Relaxed structures: In4Al3As4P3

Hydrostatic pressure was applied to In4Al3As4P3. The atoms and the lattice relaxed at each pressure.

In4Al3As4P3 (R3m), at 1.5 GPa, relaxed in r2SCAN (VASP):
{"group": "R3m", "cell": {"a": 4.093, "c": 70.471}, "sites": [["Al", "3a", 0, 0, 0.1768], ["Al", "3a", 0, 0, 0.4646], ["Al", "3a", 0, 0, 0.7523], ["As", "3a", 0, 0, 0.0029], ["As", "3a", 0, 0, 0.1421], ["As", "3a", 0, 0, 0.2852], ["As", "3a", 0, 0, 0.4299], ["In", "3a", 0, 0, 0.0399], ["In", "3a", 0, 0, 0.3221], ["In", "3a", 0, 0, 0.6043], ["In", "3a", 0, 0, 0.8892], ["P", "3a", 0, 0, 0.5685], ["P", "3a", 0, 0, 0.7191], ["P", "3a", 0, 0, 0.853]]}

In4Al3As4P3 (R3m), at 1.5 GPa, relaxed in PBEsol (VASP):
{"group": "R3m", "cell": {"a": 4.086, "c": 70.25}, "sites": [["Al", "3a", 0, 0, 0.2477], ["Al", "3a", 0, 0, 0.5354], ["Al", "3a", 0, 0, 0.8229], ["As", "3a", 0, 0, 0.5702], ["As", "3a", 0, 0, 0.7149], ["As", "3a", 0, 0, 0.8578], ["As", "3a", 0, 0, 0.9971], ["In", "3a", 0, 0, 0.1107], ["In", "3a", 0, 0, 0.3957], ["In", "3a", 0, 0, 0.6779], ["In", "3a", 0, 0, 0.9601], ["P", "3a", 0, 0, 0.1469], ["P", "3a", 0, 0, 0.2811], ["P", "3a", 0, 0, 0.4316]]}

In4Al3As4P3 (R3m), at 3 GPa, relaxed in r2SCAN (VASP):
{"group": "R3m", "cell": {"a": 4.067, "c": 70.05}, "sites": [["Al", "3a", 0, 0, 0.2476], ["Al", "3a", 0, 0, 0.5354], ["Al", "3a", 0, 0, 0.8231], ["As", "3a", 0, 0, 0.5701], ["As", "3a", 0, 0, 0.7148], ["As", "3a", 0, 0, 0.8579], ["As", "3a", 0, 0, 0.997], ["In", "3a", 0, 0, 0.1108], ["In", "3a", 0, 0, 0.3957], ["In", "3a", 0, 0, 0.6779], ["In", "3a", 0, 0, 0.96], ["P", "3a", 0, 0, 0.1471], ["P", "3a", 0, 0, 0.2809], ["P", "3a", 0, 0, 0.4316]]}

In4Al3As4P3 (R3m), at 3 GPa, relaxed in PBEsol (VASP):
{"group": "R3m", "cell": {"a": 4.059, "c": 69.81}, "sites": [["Al", "3a", 0, 0, 0.2476], ["Al", "3a", 0, 0, 0.5353], ["Al", "3a", 0, 0, 0.8229], ["As", "3a", 0, 0, 0.5702], ["As", "3a", 0, 0, 0.7149], ["As", "3a", 0, 0, 0.8578], ["As", "3a", 0, 0, 0.9971], ["In", "3a", 0, 0, 0.1108], ["In", "3a", 0, 0, 0.3958], ["In", "3a", 0, 0, 0.678], ["In", "3a", 0, 0, 0.9601], ["P", "3a", 0, 0, 0.147], ["P", "3a", 0, 0, 0.281], ["P", "3a", 0, 0, 0.4316]]}

In4Al3As4P3 (R3m), at 6 GPa, relaxed in r2SCAN (VASP):
{"group": "R3m", "cell": {"a": 4.02, "c": 69.301}, "sites": [["Al", "3a", 0, 0, 0.2475], ["Al", "3a", 0, 0, 0.5354], ["Al", "3a", 0, 0, 0.8231], ["As", "3a", 0, 0, 0.5701], ["As", "3a", 0, 0, 0.7148], ["As", "3a", 0, 0, 0.8579], ["As", "3a", 0, 0, 0.9969], ["In", "3a", 0, 0, 0.111], ["In", "3a", 0, 0, 0.3958], ["In", "3a", 0, 0, 0.6779], ["In", "3a", 0, 0, 0.96], ["P", "3a", 0, 0, 0.1472], ["P", "3a", 0, 0, 0.2808], ["P", "3a", 0, 0, 0.4317]]}

In4Al3As4P3 (R3m), at 6 GPa, relaxed in PBEsol (VASP):
{"group": "R3m", "cell": {"a": 4.011, "c": 69.033}, "sites": [["Al", "3a", 0, 0, 0.2475], ["Al", "3a", 0, 0, 0.5353], ["Al", "3a", 0, 0, 0.8229], ["As", "3a", 0, 0, 0.5701], ["As", "3a", 0, 0, 0.7148], ["As", "3a", 0, 0, 0.8578], ["As", "3a", 0, 0, 0.997], ["In", "3a", 0, 0, 0.1109], ["In", "3a", 0, 0, 0.3959], ["In", "3a", 0, 0, 0.678], ["In", "3a", 0, 0, 0.96], ["P", "3a", 0, 0, 0.1471], ["P", "3a", 0, 0, 0.2809], ["P", "3a", 0, 0, 0.4317]]}
